Relaxed structures from a DFT study of N on O's site in HfO2 (P21/c); threefold O site

They can include metastable forms, forms that only their symmetry keeps from distorting, and reference structures, such as a clean host or a free molecule. Many lattices were held, and may come from another functional.

A supercell with the defect (24 Hf, 1 N and 47 O atoms, charge -1), relaxed in r2SCAN:
72
Lattice="5.95 -5.1583 -5.2013 5.95 5.1583 -5.2013 9.3195 0 5.1823" pbc="T T T"
Hf 12.82 0.244 -8.828
O 11.138 1.333 -7.932
O 11.698 -1.355 -7.702
O 8.417 0.842 -6.981
N 13.493 0.84 -6.97
Hf 10.164 -0.203 -6.732
Hf 15.192 -0.191 -6.738
Hf 7.274 -2.796 -6.286
Hf 7.266 2.367 -6.275
O 14.103 -1.779 -6.034
O 8.992 -1.715 -6.024
O 8.993 3.421 -6.035
O 10.779 1.248 -5.306
O 15.886 1.258 -5.309
O 16.384 -1.256 -5.089
O 6.204 -1.247 -5.098
O 11.296 -1.247 -5.099
O 6.192 3.899 -5.096
O 8.022 -3.433 -4.425
O 8.002 1.722 -4.388
O 13.056 1.784 -4.33
Hf 9.729 -2.363 -4.133
Hf 14.813 -2.365 -4.136
Hf 9.739 2.795 -4.128
Hf 14.806 2.804 -4.127
Hf 6.837 0.21 -3.685
Hf 11.93 0.227 -3.695
Hf 17.012 0.217 -3.698
O 8.557 -0.863 -3.417
O 18.729 -0.855 -3.441
O 13.656 -0.834 -3.446
O 8.574 4.292 -3.447
O 10.378 -3.824 -2.723
O 5.271 1.319 -2.718
O 10.353 1.326 -2.713
O 15.442 1.334 -2.718
O 5.773 -1.334 -2.506
O 10.861 -1.328 -2.502
O 15.941 -1.327 -2.505
O 10.886 3.815 -2.514
O 12.664 -4.31 -1.779
O 7.566 0.845 -1.792
O 12.648 0.842 -1.784
O 2.49 0.853 -1.792
Hf 4.213 -0.222 -1.522
Hf 9.293 -0.218 -1.525
Hf 14.379 -0.213 -1.535
Hf 6.424 -2.826 -1.096
Hf 11.493 -2.8 -1.092
Hf 6.41 2.362 -1.089
Hf 11.488 2.375 -1.096
O 8.125 -1.693 -0.792
O 13.219 -1.729 -0.844
O 13.218 3.429 -0.836
O 15.022 -3.893 -0.132
O 9.93 1.245 -0.117
O 15.015 1.243 -0.125
O 4.841 1.262 -0.124
O 5.313 -1.214 0.11
O 10.441 -1.246 0.096
O 12.224 -3.426 0.802
O 7.134 1.732 0.818
O 12.231 1.728 0.8
Hf 13.954 -2.368 1.059
Hf 13.957 2.8 1.061
Hf 5.975 0.209 1.519
Hf 11.074 0.217 1.501
O 12.792 -0.851 1.76
O 7.717 -0.826 1.784
O 9.508 1.331 2.477
O 10.007 -1.328 2.694
Hf 8.443 -0.212 3.682

A supercell with the defect (48 Hf, 1 N and 95 O atoms, charge -1), relaxed in r2SCAN:
144
Lattice="-4.2297 10.3166 -5.1886 -4.2297 -10.3166 -5.1886 -6.8102 0 10.3962" pbc="T T T"
Hf -7.541 0.243 -8.803
O -8.66 -1.355 -7.68
O -6.846 -4.325 -6.961
N -6.868 0.839 -6.942
Hf -10.192 -0.205 -6.704
Hf -7.997 -2.795 -6.267
Hf -7.987 2.333 -6.271
O -6.252 -1.787 -6.017
O -6.288 3.471 -5.968
O -4.482 -9.054 -5.302
O -4.474 -3.917 -5.295
O -9.584 1.251 -5.278
O -4.464 1.259 -5.282
O -4.479 6.404 -5.295
O -9.064 -1.25 -5.08
O -7.276 -3.427 -4.358
O -7.271 6.887 -4.372
O -7.303 1.785 -4.305
Hf -5.548 -7.526 -4.108
Hf -10.631 -2.361 -4.107
Hf -5.544 -2.365 -4.113
Hf -5.554 2.8 -4.105
Hf -5.541 7.959 -4.108
Hf -8.431 -4.945 -3.665
Hf -3.343 -4.947 -3.673
Hf -8.428 0.225 -3.677
Hf -3.343 0.213 -3.674
Hf -8.433 5.379 -3.666
Hf -3.341 5.372 -3.674
O -6.714 -6.009 -3.406
O -11.794 -0.847 -3.406
O -6.7 -0.835 -3.425
O -6.707 4.326 -3.394
O -4.993 -8.983 -2.716
O -9.999 -3.828 -2.694
O -4.908 -3.83 -2.703
O -9.999 1.332 -2.69
O -4.91 1.327 -2.696
O -4.907 6.479 -2.701
O -4.411 -6.486 -2.49
O -9.497 -1.331 -2.487
O -4.414 -1.33 -2.479
O -9.504 3.83 -2.466
O -4.414 3.823 -2.484
O -7.701 -4.314 -1.767
O -2.604 -4.293 -1.786
O -7.711 0.835 -1.759
O -12.783 0.851 -1.774
O -2.608 0.851 -1.775
O -7.703 6.011 -1.76
Hf -5.97 -5.378 -1.508
Hf -11.062 -0.216 -1.509
Hf -5.979 -0.212 -1.513
Hf -5.977 4.946 -1.51
Hf -8.86 -2.795 -1.075
Hf -3.771 -2.791 -1.077
Hf -8.863 2.361 -1.067
Hf -3.774 2.361 -1.077
Hf -8.858 7.527 -1.066
O -7.143 -6.889 -0.813
O -12.219 -1.739 -0.815
O -7.136 -1.735 -0.82
O -2.058 -1.717 -0.81
O -7.14 3.426 -0.811
O -2.055 3.429 -0.82
O -7.138 8.591 -0.807
O -10.422 -3.913 -0.099
O -5.341 -3.891 -0.11
O -10.428 1.246 -0.097
O -5.348 1.251 -0.105
O -10.425 6.408 -0.095
O -5.339 6.409 -0.102
O -9.93 -6.407 0.12
O -4.877 -6.37 0.134
O -9.923 -1.249 0.106
O -4.845 -1.242 0.115
O -9.932 3.909 0.127
O -4.845 3.911 0.114
O -8.134 -8.58 0.828
O -13.215 -3.433 0.835
O -8.13 -3.426 0.824
O -13.202 1.727 0.796
O -8.132 1.731 0.83
O -3.056 1.735 0.819
O -8.129 6.891 0.832
Hf -6.4 -7.518 1.087
Hf -11.484 -2.366 1.092
Hf -6.405 -2.364 1.083
Hf -11.497 2.792 1.096
Hf -6.41 2.792 1.086
Hf -9.291 -4.942 1.53
Hf -9.297 0.207 1.532
Hf -4.202 0.215 1.525
Hf -9.294 5.376 1.533
O -7.571 -6.005 1.791
O -12.638 -0.861 1.765
O -2.493 -0.858 1.784
O -7.561 -0.845 1.782
O -12.662 4.3 1.804
O -7.57 4.311 1.787
O -10.864 -3.837 2.502
O -5.768 -3.825 2.493
O -10.84 1.335 2.499
O -5.771 1.331 2.494
O -10.856 6.496 2.503
O -10.359 -6.488 2.715
O -10.33 -1.346 2.694
O -5.272 -1.332 2.713
O -10.361 3.832 2.724
O -5.274 3.827 2.711
O -10.356 8.992 2.718
O -8.559 -4.297 3.42
O -8.553 0.85 3.425
O -3.482 0.839 3.426
O -8.562 6.005 3.428
Hf -11.926 -5.378 3.692
Hf -6.839 -5.37 3.686
Hf -11.978 -0.189 3.681
Hf -6.836 -0.216 3.683
Hf -11.929 4.941 3.699
Hf -6.839 4.942 3.684
Hf -9.721 -7.958 4.124
Hf -9.733 -2.782 4.123
Hf -9.725 2.358 4.129
Hf -4.629 2.362 4.119
Hf -9.725 7.532 4.133
O -7.999 -6.877 4.385
O -7.998 -1.727 4.387
O -7.997 3.427 4.386
O -6.197 1.247 5.091
O -10.789 -6.408 5.31
O -10.782 -1.257 5.331
O -5.701 -1.249 5.31
O -10.778 3.91 5.319
O -10.797 9.056 5.309
O -8.983 -3.437 6.017
O -8.976 1.719 6.022
Hf -7.271 -2.362 6.284
Hf -7.263 2.793 6.281
Hf -5.059 0.216 6.714
O -8.428 -0.854 6.991
O -8.428 4.303 6.983
O -6.624 1.329 7.687
Hf -7.689 -0.213 8.893

A supercell with the defect (24 Hf, 1 N and 47 O atoms, charge -1), relaxed in HSE06:
72
Lattice="5.9533 -5.1465 -5.1997 5.9533 5.1465 -5.1997 9.3196 0 5.1751" pbc="T T T"
Hf 12.828 0.244 -8.825
O 11.153 1.327 -7.934
O 11.696 -1.35 -7.699
O 8.431 0.854 -6.995
N 13.512 0.856 -6.988
Hf 10.167 -0.203 -6.734
Hf 15.196 -0.191 -6.743
Hf 7.28 -2.789 -6.283
Hf 7.271 2.361 -6.272
O 14.098 -1.759 -6.021
O 8.987 -1.697 -6.009
O 8.988 3.427 -6.021
O 10.793 1.246 -5.31
O 15.9 1.257 -5.314
O 16.383 -1.256 -5.089
O 6.199 -1.246 -5.096
O 11.293 -1.246 -5.099
O 6.188 3.887 -5.096
O 8.036 -3.44 -4.441
O 8.014 1.704 -4.404
O 13.071 1.765 -4.349
Hf 9.73 -2.358 -4.136
Hf 14.817 -2.36 -4.141
Hf 9.741 2.789 -4.132
Hf 14.811 2.798 -4.134
Hf 6.841 0.21 -3.684
Hf 11.935 0.226 -3.697
Hf 17.018 0.216 -3.701
O 8.552 -0.874 -3.405
O 18.726 -0.867 -3.432
O 13.651 -0.847 -3.435
O 8.567 4.265 -3.434
O 10.39 -3.817 -2.729
O 5.281 1.314 -2.721
O 10.364 1.322 -2.719
O 15.454 1.329 -2.725
O 5.767 -1.329 -2.505
O 10.856 -1.323 -2.503
O 15.938 -1.322 -2.509
O 10.881 3.809 -2.516
O 12.677 -4.286 -1.798
O 2.5 0.865 -1.808
O 7.578 0.858 -1.81
O 12.661 0.854 -1.803
Hf 4.212 -0.222 -1.525
Hf 9.294 -0.217 -1.53
Hf 14.381 -0.212 -1.542
Hf 6.43 -2.82 -1.099
Hf 11.498 -2.794 -1.095
Hf 6.413 2.357 -1.09
Hf 11.493 2.37 -1.099
O 8.118 -1.674 -0.782
O 13.213 -1.711 -0.834
O 13.212 3.437 -0.827
O 15.034 -3.882 -0.141
O 9.94 1.244 -0.124
O 15.026 1.242 -0.134
O 4.85 1.262 -0.129
O 5.305 -1.212 0.109
O 10.436 -1.244 0.092
O 12.236 -3.432 0.781
O 7.145 1.713 0.799
O 12.242 1.711 0.779
Hf 13.955 -2.363 1.05
Hf 13.958 2.794 1.052
Hf 5.978 0.208 1.516
Hf 11.078 0.217 1.496
O 12.785 -0.863 1.767
O 7.709 -0.84 1.793
O 9.517 1.326 2.468
O 10.001 -1.324 2.688
Hf 8.442 -0.211 3.673

A supercell with the defect (24 Hf, 1 N and 47 O atoms, charge -1), relaxed in PBEsol:
72
Lattice="5.9388 -5.1564 -5.1834 5.9388 5.1564 -5.1834 9.2859 0 5.1461" pbc="T T T"
Hf 12.787 0.248 -8.801
O 11.11 1.339 -7.899
O 11.68 -1.357 -7.69
O 8.394 0.824 -6.942
N 13.447 0.811 -6.928
Hf 10.15 -0.209 -6.714
Hf 15.162 -0.199 -6.725
Hf 7.255 -2.799 -6.264
Hf 12.336 2.324 -6.283
Hf 7.249 2.361 -6.254
O 14.08 -1.8 -6.042
O 8.983 -1.734 -6.024
O 8.983 3.402 -6.033
O 10.746 1.245 -5.285
O 15.84 1.256 -5.296
O 16.347 -1.252 -5.095
O 6.198 -1.243 -5.092
O 11.276 -1.245 -5.1
O 6.188 3.901 -5.087
O 7.993 -3.409 -4.392
O 7.975 1.743 -4.36
O 13.013 1.803 -4.311
Hf 9.712 -2.355 -4.127
Hf 14.78 -2.359 -4.136
Hf 9.722 2.8 -4.121
Hf 14.772 2.807 -4.129
Hf 6.817 0.216 -3.676
Hf 11.895 0.232 -3.694
Hf 16.962 0.222 -3.701
O 13.631 -0.816 -3.464
O 18.688 -0.836 -3.465
O 8.564 4.314 -3.46
O 8.547 -0.841 -3.43
O 10.342 -3.82 -2.714
O 5.254 1.321 -2.704
O 10.321 1.328 -2.705
O 15.395 1.336 -2.717
O 5.765 -1.336 -2.511
O 10.839 -1.33 -2.514
O 15.905 -1.33 -2.523
O 10.863 3.811 -2.525
O 12.619 -4.327 -1.771
O 2.476 0.834 -1.77
O 7.537 0.824 -1.777
O 12.606 0.825 -1.778
Hf 4.207 -0.227 -1.523
Hf 9.273 -0.225 -1.531
Hf 14.344 -0.218 -1.549
Hf 11.455 -2.804 -1.101
Hf 6.388 2.356 -1.092
Hf 11.45 2.368 -1.105
O 13.19 -1.746 -0.874
O 13.189 3.41 -0.867
O 8.111 -1.716 -0.82
O 14.974 -3.894 -0.141
O 9.895 1.241 -0.12
O 14.966 1.241 -0.136
O 4.822 1.258 -0.12
O 5.305 -1.213 0.093
O 10.415 -1.243 0.073
O 12.179 -3.405 0.798
O 12.185 1.746 0.796
O 7.102 1.752 0.821
Hf 13.918 -2.36 1.033
Hf 13.919 2.803 1.035
Hf 5.95 0.215 1.504
Hf 11.033 0.222 1.481
O 7.702 -0.806 1.746
O 12.76 -0.832 1.719
O 9.471 1.333 2.461
O 9.98 -1.33 2.659
Hf 8.419 -0.216 3.651
